Computed properties of K2Na2SeTe (P4mm)

K2Na2SeTe was derived from Cs2Na2SeTe (P4mm) by replacing Cs by K.

r2SCAN: meta-GGA DFT (VASP), gave the structure
HSE06: hybrid DFT (VASP), at the r2SCAN geometry

Computing times, on virtual CPUs of a shared AMD EPYC server
Method | k-points | One run
r2SCAN (VASP) | 5×5×3 | not given
TASK (GPAW) | 5×5×3 | 2.2 min on 2 CPUs
r2SCAN+D3(BJ) (VASP) | 5×5×3 | not given
DSH (VASP) | 3×3×2 | not given
HSE06 (VASP) | 3×3×2 | not given
One run is the wall time to compute the 6-atom cell from scratch, at fixed geometry with those k-points, plus any analysis of its bands, orbitals and charges, which differs between methods. One run of DSH (VASP) leaves out the run for its permittivity.

Spin-orbit coupling is left out of the properties listed below, though the crystal holds Te. For the thermal conductivity, force constants were fitted to randomly displaced supercells, with k-meshes of their own, for the phonons' Boltzmann equation with three-phonon, four-phonon and isotope scattering. The crystal is perfect, ordered and at its 0 K volume, and conduction and scattering by electrons are left out. With r2SCAN or PBEsol, half of about 90 measured crystals came within a fifth and nine in ten within a factor of 2, not counting the softest and most anharmonic, for which no value is given. Heat that tunnels between modes is added, by Wigner's formula. Where no program gave Born charges under r2SCAN, PBEsol's were used, which in eleven tests changed a value by up to 4%. Where vibrations are sensitive to thermal motion, as here, PBEsol has typically come out a sixth too low. A random alloy can conduct several times less than an ordered one, and tens of times less if its masses differ widely. A learned potential lacks long-range dipole forces, and is typically 10 to 25% from DFT.

{"space_group": "P4mm (No. 99)", "abc_angstrom": [4.887, 4.887, 7.998], "angles": [90, 90, 90], "sites": [["Na", "2c", 0, 0.5, 0.6746], ["Se", "1b", 0.5, 0.5, 0.8808], ["Te", "1a", 0, 0, 0.4384], ["K", "1a", 0, 0, 0.0041], ["K", "1b", 0.5, 0.5, 0.3005]]}

Property | Method and value
Band gap (eV) | r2SCAN gives 2.51, HSE06 gives 2.75
Formation energy (eV/atom) | r2SCAN gives −1.249
Volume per atom (Å³) | r2SCAN gives 31.84
Mean lattice thermal conductivity at 300 K (W/(m K)) | r2SCAN gives 1.25

In r2SCAN the gap is direct; the valence edge is mainly Te p; the conduction edge is mainly Se s, Te s, Na s and K s. TASK in the program GPAW disagrees on the band gap, giving 4.48 eV. The hybrid DSH in the program VASP disagrees on the band gap, giving 3.59 eV.

At 0 K, PBEsol in the program VASP finds no imaginary vibration at the zone centre.